Relaxed structures: Cs2CeCl6

Films of Cs2CeCl6 with (0001) faces were cut to different thicknesses. Each has the bulk's composition, and bare surfaces. The in-plane lattice was held at the bulk's, and all atoms relaxed.

Cs2CeCl6 (P-3m1), relaxed in HSE06 (our DFT code):
{"group": "P-3m1", "cell": {"a": 7.61, "c": 6.216}, "sites": [["Ce", "1a", 0, 0, 0], ["Cl", "6i", 0.1649, 0.3299, 0.7679], ["Cs", "2d", "1/3", "2/3", 0.2662]]}

Cs2CeCl6 (P-3m1), relaxed in r2SCAN (our DFT code):
{"group": "P-3m1", "cell": {"a": 7.537, "c": 6.086}, "sites": [["Ce", "1a", 0, 0, 0], ["Cl", "6i", 0.1678, 0.3357, 0.7616], ["Cs", "2d", "1/3", "2/3", 0.2658]]}

Cs2CeCl6 (P-3m1), relaxed in OFR2 (VASP):
{"group": "P-3m1", "cell": {"a": 7.385, "c": 5.946}, "sites": [["Ce", "1a", 0, 0, 0], ["Cl", "6i", 0.1699, 0.3398, 0.758], ["Cs", "2d", "1/3", "2/3", 0.2626]]}

The (0001) surface of Cs2CeCl6 (P-3m1), 6.0 Å film, relaxed in HSE06 (our DFT code):
9
Lattice="7.6096 0 0 -3.8048 6.5901 0 0 0 16.163" pbc="T T F"
Cl 0 2.149 6.605
Cl -1.943 5.516 6.605
Cl 1.943 5.516 6.605
Cs 3.805 2.197 6.705
Ce 0 0 8.081
Cs 0 4.393 9.458
Cl 1.861 1.075 9.558
Cl 5.748 1.075 9.558
Cl 3.805 4.441 9.558

The (0001) surface of Cs2CeCl6 (P-3m1), 6.0 Å film, relaxed in PBEsol (our DFT code):
9
Lattice="7.4303 0 0 -3.7152 6.4348 0 0 0 16.163" pbc="T T F"
Cl 0 2.15 6.609
Cl -1.853 5.36 6.609
Cl 1.853 5.36 6.609
Cs 3.715 2.145 6.738
Ce 0 0 8.081
Cs 0 4.29 9.425
Cl 1.862 1.075 9.554
Cl 5.568 1.075 9.554
Cl 3.715 4.285 9.554

The (0001) surface of Cs2CeCl6 (P-3m1), 6.0 Å film, relaxed in r2SCAN (our DFT code):
9
Lattice="7.5365 0 0 -3.7682 6.5268 0 0 0 16.163" pbc="T T F"
Cl 0 2.167 6.597
Cl -1.892 5.444 6.597
Cl 1.892 5.444 6.597
Cs 3.768 2.176 6.69
Ce 0 0 8.081
Cs 0 4.351 9.473
Cl 1.876 1.083 9.566
Cl 5.66 1.083 9.566
Cl 3.768 4.36 9.566

The (0001) surface of Cs2CeCl6 (P-3m1), 12.0 Å film, relaxed in HSE06 (our DFT code):
18
Lattice="7.6096 0 0 -3.8048 6.5901 0 0 0 22.1698" pbc="T T F"
Cl 0 2.146 6.507
Cl -1.946 5.517 6.507
Cl 1.946 5.517 6.507
Cs 3.805 2.197 6.562
Ce 0 0 7.964
Cl 1.885 1.089 9.427
Cl 5.724 1.089 9.427
Cl 3.805 4.413 9.427
Cs 0 4.393 9.611
Cs 3.805 2.197 12.558
Cl 0 2.177 12.743
Cl -1.919 5.502 12.743
Cl 1.919 5.502 12.743
Ce 0 0 14.206
Cs 0 4.393 15.608
Cl 1.859 1.073 15.663
Cl 5.751 1.073 15.663
Cl 3.805 4.444 15.663

The (0001) surface of Cs2CeCl6 (P-3m1), 12.0 Å film, relaxed in PBEsol (our DFT code):
18
Lattice="7.4303 0 0 -3.7152 6.4348 0 0 0 22.1698" pbc="T T F"
Cl 0 2.15 6.618
Cl -1.854 5.36 6.618
Cl 1.854 5.36 6.618
Cs 3.715 2.145 6.702
Ce 0 0 8.072
Cl 1.884 1.088 9.528
Cl 5.546 1.088 9.528
Cl 3.715 4.259 9.528
Cs 0 4.29 9.641
Cs 3.715 2.145 12.529
Cl 0 2.175 12.642
Cl -1.831 5.347 12.642
Cl 1.831 5.347 12.642
Ce 0 0 14.098
Cs 0 4.29 15.467
Cl 1.862 1.075 15.552
Cl 5.569 1.075 15.552
Cl 3.715 4.285 15.552

The (0001) surface of Cs2CeCl6 (P-3m1), 12.0 Å film, relaxed in r2SCAN (our DFT code):
18
Lattice="7.5365 0 0 -3.7682 6.5268 0 0 0 22.1698" pbc="T T F"
Cl 0 2.165 6.567
Cs 3.768 2.176 6.617
Cl -1.893 5.444 6.567
Cl 1.893 5.444 6.567
Ce 0 0 8.035
Cl 1.899 1.096 9.502
Cl 5.637 1.096 9.502
Cl 3.768 4.334 9.502
Cs 0 4.351 9.639
Cs 3.768 2.176 12.531
Cl 0 2.193 12.668
Cl -1.869 5.43 12.668
Cl 1.869 5.43 12.668
Ce 0 0 14.135
Cl 1.875 1.083 15.603
Cl 5.661 1.083 15.603
Cs 0 4.351 15.553
Cl 3.768 4.361 15.603

The (0001) surface of Cs2CeCl6 (P-3m1), 18.0 Å film, relaxed in HSE06 (our DFT code):
27
Lattice="7.6096 0 0 -3.8048 6.5901 0 0 0 28.1766" pbc="T T F"
Cl 0 2.147 6.431
Cl -1.946 5.517 6.431
Cl 1.946 5.517 6.431
Cs 3.805 2.197 6.488
Ce 0 0 7.887
Cl 1.885 1.089 9.348
Cl 5.724 1.089 9.348
Cl 3.805 4.413 9.348
Cs 0 4.393 9.536
Cs 3.805 2.197 12.449
Cl 0 2.175 12.648
Cl -1.921 5.503 12.648
Cl 1.921 5.503 12.648
Ce 0 0 14.088
Cl 1.884 1.087 15.529
Cl 5.726 1.087 15.529
Cl 3.805 4.415 15.529
Cs 0 4.393 15.728
Cs 3.805 2.197 18.64
Cl 0 2.177 18.828
Cl -1.919 5.502 18.828
Cl 1.919 5.502 18.828
Ce 0 0 20.29
Cl 1.859 1.073 21.746
Cl 5.75 1.073 21.746
Cs 0 4.393 21.689
Cl 3.805 4.443 21.746

The (0001) surface of Cs2CeCl6 (P-3m1), 18.0 Å film, relaxed in PBEsol (our DFT code):
27
Lattice="7.4303 0 0 -3.7152 6.4348 0 0 0 28.1766" pbc="T T F"
Cl 0 2.15 6.617
Cl -1.853 5.36 6.617
Cl 1.853 5.36 6.617
Cs 3.715 2.145 6.702
Ce 0 0 8.07
Cl 1.884 1.087 9.527
Cl 5.547 1.087 9.527
Cl 3.715 4.26 9.527
Cs 0 4.29 9.648
Cs 3.715 2.145 12.514
Cl 0 2.175 12.65
Cl -1.832 5.348 12.65
Cl 1.832 5.348 12.65
Ce 0 0 14.088
Cl 1.883 1.087 15.526
Cl 5.547 1.087 15.526
Cl 3.715 4.26 15.526
Cs 0 4.29 15.663
Cs 3.715 2.145 18.529
Cl 0 2.175 18.649
Cl -1.832 5.347 18.649
Cl 1.832 5.347 18.649
Ce 0 0 20.107
Cs 0 4.29 21.475
Cl 1.862 1.075 21.56
Cl 5.568 1.075 21.56
Cl 3.715 4.285 21.56

The (0001) surface of Cs2CeCl6 (P-3m1), 18.0 Å film, relaxed in r2SCAN (our DFT code):
27
Lattice="7.5365 0 0 -3.7682 6.5268 0 0 0 28.1766" pbc="T T F"
Cl 0 2.166 6.526
Cl -1.893 5.444 6.526
Cl 1.893 5.444 6.526
Cs 3.768 2.176 6.577
Ce 0 0 7.993
Cl 1.899 1.096 9.462
Cl 5.638 1.096 9.462
Cl 3.768 4.334 9.462
Cs 0 4.351 9.607
Cs 3.768 2.176 12.477
Cl 0 2.191 12.637
Cl -1.871 5.431 12.637
Cl 1.871 5.431 12.637
Ce 0 0 14.088
Cl 1.897 1.095 15.54
Cl 5.639 1.095 15.54
Cl 3.768 4.336 15.54
Cs 0 4.351 15.7
Cs 3.768 2.176 18.57
Cl 0 2.192 18.715
Cl -1.87 5.431 18.715
Cl 1.87 5.431 18.715
Ce 0 0 20.183
Cs 0 4.351 21.599
Cl 1.876 1.083 21.65
Cl 5.661 1.083 21.65
Cl 3.768 4.361 21.65
